Orthorhombic La2Ru3Pd4 from first principles

This crystal was modelled from La2Pt3Pd4 (Fmmm) by replacing Pt by Ru.

The geometry is from r2SCAN (500 eV cutoff) under symmetry constraints. Single-point runs followed with the hybrid HSE06. Values from PBEsol and the machine-learned potential MACE-MPA-0 follow a separate relaxation.

Computing times, on virtual CPUs of a shared AMD EPYC server
Method | k-points | One run
r2SCAN | 8×8×8 | 2.2 min on 1 CPU
PBEsol | 8×8×8 | 88 s on 1 CPU
r2SCAN (second run) | 8×8×8 | 96 s on 1 CPU
HSE06 | 8×8×8 | 87 s on 16 CPUs
MACE-MPA-0 | n/a | under 1 s on 1 CPU
One run is the wall time to compute the 9-atom cell from scratch, at fixed geometry with those k-points, plus any analysis of its bands, orbitals and charges, which differs between methods.

A machine-learned potential finds that this structure, once disturbed, distorts and gains at least 22 meV per atom. HSE06 tends to make a metal's bands too wide and its moments too large, so a GGA is often nearer to measurement. The density of states is a broadened average over interpolated bands, and can be 20% or more from the value at the Fermi level itself.

Property | Method and value
Formation energy (eV/atom) | r2SCAN gives −0.351, PBEsol gives −0.296, MACE-MPA-0 gives −0.333
Volume per atom (Å³) | r2SCAN gives 18.34, PBEsol gives 17.81, MACE-MPA-0 gives 18.76
Density of states at E_F (states/eV per atom) | r2SCAN gives 0.72, HSE06 gives 0.51, PBEsol gives 0.79

It has no band gap in r2SCAN. It has none in HSE06 either.

At 0 K, PBEsol finds it unstable against strain.

The crystal is orthorhombic (Fmmm). Its primitive cell in POSCAR format:
La2Ru3Pd4
1.0
0 4.6551 6.9209
2.5613 0 6.9209
2.5613 4.6551 0
Pd La Ru
4 2 3
Direct
0.3417 0.9923 0.0077
0.6583 0.0077 0.9923
0.9923 0.3417 0.6583
0.0077 0.6583 0.3417
0.3654 0.3654 0.6346
0.6346 0.6346 0.3654
0 0 0
0 0 0.5
0.5 0.5 0